Computed properties of RuPt5 (C2/m)

This crystal was built from IrPt5 (C2/m) by replacing Ir by Ru.

Our DFT code relaxed the cell in r2SCAN, with our DFT code's soft PAW datasets, plane waves to 500 eV, Gaussian smearing of 0.1 eV. That geometry also served for RPA@r2SCAN (VASP). A copy was also relaxed with the hybrid HSE06 (our DFT code) and PBEsol (our DFT code).

Computing times, on virtual CPUs of a shared AMD EPYC server
Method | k-points | One run
r2SCAN (our DFT code) | 14×14×5 | 2.1 min on 1 CPU
PBEsol (our DFT code) | 14×14×5 | 88 s on 1 CPU
r2SCAN+SOC (our DFT code) | 14×14×5 | 2.4 min on 4 CPUs
HSE06 (our DFT code) | 11×11×4 | 96 s on 6 CPUs
RPA@r2SCAN (VASP) | n/a | not given
One run is the wall time to compute the 6-atom cell from scratch, at fixed geometry with those k-points, plus any analysis of its bands, orbitals and charges, which differs between methods. The RPA's time for a cell covers about twenty starts of its program, on the primitive cell and several k-meshes, which count as one run.

The RPA's numerical error is about 5 meV per atom in a crystal with a clear gap and 15 in one without, or at times three times that, so it doesn't resolve smaller differences. HSE06 tends to make a metal's bands too wide and its moments too large, so a GGA is often nearer to measurement. The density of states is a broadened average over interpolated bands, and can be 20% or more from the value at the Fermi level itself.

data_RuPt5
_symmetry_space_group_name_H-M 'C2/m'
_symmetry_Int_Tables_number 12
_cell_length_a 9.162
_cell_length_b 2.757
_cell_length_c 7.87
_cell_angle_alpha 90
_cell_angle_beta 115.24
_cell_angle_gamma 90
loop_
_atom_site_label
_atom_site_fract_x
_atom_site_fract_y
_atom_site_fract_z
Ru1 0 0 0
Pt1 0 0 0.5
Pt2 0.6662 0 0.3257
Pt3 0.3361 0 0.1614

Formation energy (eV/atom): r2SCAN gives 0.008, HSE06 gives 0.005, PBEsol gives 0.006, RPA@r2SCAN gives 0.003
Volume per atom (Å³): r2SCAN gives 14.98, HSE06 gives 14.80, PBEsol gives 14.74
Bulk modulus (GPa): PBEsol gives 298
Density of states at E_F (states/eV per atom): r2SCAN gives 1.36, HSE06 gives 0.96, PBEsol gives 1.41
Shear modulus (GPa): PBEsol gives 105
Debye temperature from elasticity (K): PBEsol gives 311
Highest phonon at Γ (cm⁻¹): r2SCAN gives 202, HSE06 gives 203, PBEsol gives 209

It has no band gap in r2SCAN, and the states at the Fermi level are mainly Pt d and Ru d. It has none in HSE06 either. The machine-learned potential PET-MAD-S 1.6 disagrees on the shear modulus, giving 68 GPa.

At 0 K, r2SCAN finds no imaginary vibration at the zone centre.